Relaxed structures: Ag3PSe4

In Ag3PSe4, every Ag atom was replaced by Na or Au. Each began in the structure of Ag3PSe4, and the atoms and the lattice relaxed within its symmetry.

Ag3PSe4 (Pmn21), relaxed in PBEsol (GPAW):
{"group": "Pmn2_1", "cell": {"a": 7.848, "b": 7.268, "c": 6.539}, "sites": [["Ag", "2a", 0, 0.8362, 0.9398], ["Ag", "4b", 0.2016, 0.7199, 0.5685], ["P", "2a", 0, 0.2001, 0.5414], ["Se", "2a", 0, 0.1884, 0.8844], ["Se", "2a", 0, 0.9327, 0.369], ["Se", "4b", 0.2287, 0.3662, 0.4455]]}

Ag3PSe4 (Pmn21), relaxed in AM05 (SIESTA):
{"group": "Pmn2_1", "cell": {"a": 7.839, "b": 7.344, "c": 6.548}, "sites": [["Ag", "2a", 0, 0.8429, 0.9305], ["Ag", "4b", 0.1973, 0.7238, 0.571], ["P", "2a", 0, 0.2043, 0.5412], ["Se", "2a", 0, 0.1935, 0.8858], ["Se", "2a", 0, 0.939, 0.3654], ["Se", "4b", 0.2313, 0.3688, 0.4489]]}

Na3PSe4 (Pmn21), relaxed in AM05 (SIESTA):
{"group": "Pmn2_1", "cell": {"a": 8.895, "b": 7.657, "c": 7.116}, "sites": [["Na", "2a", 0, 0.8557, 0.0142], ["Na", "4b", 0.2383, 0.6962, 0.5368], ["P", "2a", 0, 0.1937, 0.5344], ["Se", "2a", 0, 0.1959, 0.8465], ["Se", "2a", 0, 0.9225, 0.4224], ["Se", "4b", 0.2062, 0.3318, 0.4358]]}

Au3PSe4 (Pmn21), relaxed in AM05 (SIESTA):
{"group": "Pmn2_1", "cell": {"a": 7.808, "b": 7.291, "c": 6.608}, "sites": [["Au", "2a", 0, 0.8557, 0.9361], ["Au", "4b", 0.1929, 0.7451, 0.5855], ["P", "2a", 0, 0.1963, 0.5378], ["Se", "2a", 0, 0.2091, 0.8855], ["Se", "2a", 0, 0.9263, 0.3471], ["Se", "4b", 0.2334, 0.3663, 0.4426]]}

Na3PSe4 (Pmn21), held on the lattice of Ag3PSe4, relaxed in PBEsol (GPAW):
{"group": "Pmn2_1", "cell": {"a": 7.848, "b": 7.268, "c": 6.539}, "sites": [["Na", "2a", 0, 0.6247, 0.1604], ["Na", "4b", 0.2165, 0.8293, 0.589], ["P", "2a", 0, 0.2448, 0.4977], ["Se", "2a", 0, 0.1369, 0.8131], ["Se", "2a", 0, 0.9977, 0.2906], ["Se", "4b", 0.2196, 0.4156, 0.4114]]}

Na3PSe4 (Pmn21), held on the lattice of Ag3PSe4, relaxed in AM05 (SIESTA):
{"group": "Pmn2_1", "cell": {"a": 7.837, "b": 7.345, "c": 6.548}, "sites": [["Na", "2a", 0, 0.625, 0.1631], ["Na", "4b", 0.2162, 0.8321, 0.5903], ["P", "2a", 0, 0.2448, 0.4969], ["Se", "2a", 0, 0.1365, 0.8125], ["Se", "2a", 0, 0.9974, 0.2908], ["Se", "4b", 0.221, 0.4142, 0.4093]]}
